Relaxed structures: HfZrO4

One point defect at a time was put into HfZrO4: Hf vacancy; Zr-on-Hf antisite. The perfect cell has 24 atoms. Its lattice was held, and the atoms relaxed.

A neutral Hf vacancy in HfZrO4 (I41/a), 24-atom cell, spin-polarized, relaxed in PBEsol:
23
Lattice="3.5758 0 5.1717 -3.5758 0 5.1717 0 -7.1516 0" pbc="T T T"
Zr 0 -3.576 0.079
O 0.003 -5.202 1.541
O -0.003 -1.95 1.541
Zr -1.778 -5.415 2.579
Hf 1.778 -5.416 2.582
Hf -1.778 -1.736 2.582
Zr 1.778 -1.736 2.579
O 1.637 -7.15 3.681
O -1.884 -3.571 3.654
O 1.884 -3.58 3.654
O -1.637 -0.002 3.681
O 0.005 -5.292 4.077
O -0.005 -1.859 4.077
Zr 0 0 5.118
Hf 0 -3.576 5.165
O -1.711 -3.579 6.245
O 1.711 -3.573 6.245
O -1.722 -7.137 6.379
O 1.722 -0.014 6.379
O -0.006 -5.425 6.647
O 0.006 -1.726 6.647
O -0.021 -5.312 9.151
O 0.021 -1.839 9.151

A neutral Zr-on-Hf antisite in HfZrO4 (I41/a), 24-atom cell, relaxed in PBEsol:
24
Lattice="3.5758 0 5.1717 -3.5758 0 5.1717 0 -7.1516 0" pbc="T T T"
Zr 0 -3.576 0.004
Zr 0 0 0
O 0.006 -5.36 1.548
O -0.006 -1.792 1.548
Zr -1.788 -5.362 2.586
Hf 1.788 -5.362 2.586
Hf -1.788 -1.79 2.586
Zr 1.788 -1.79 2.586
O 1.784 -7.145 3.624
O -1.781 -3.57 3.626
O 1.781 -3.582 3.626
O -1.784 -0.006 3.624
O 0.002 -5.358 4.133
O -0.002 -1.794 4.133
Hf 0 -3.576 5.172
Zr 0 0 5.168
O -1.788 -7.149 6.216
O -1.782 -3.578 6.211
O 1.782 -3.574 6.211
O 1.788 -0.002 6.216
O -0.006 -5.357 6.718
O 0.006 -1.795 6.718
O -0.002 -5.363 9.299
O 0.002 -1.788 9.299
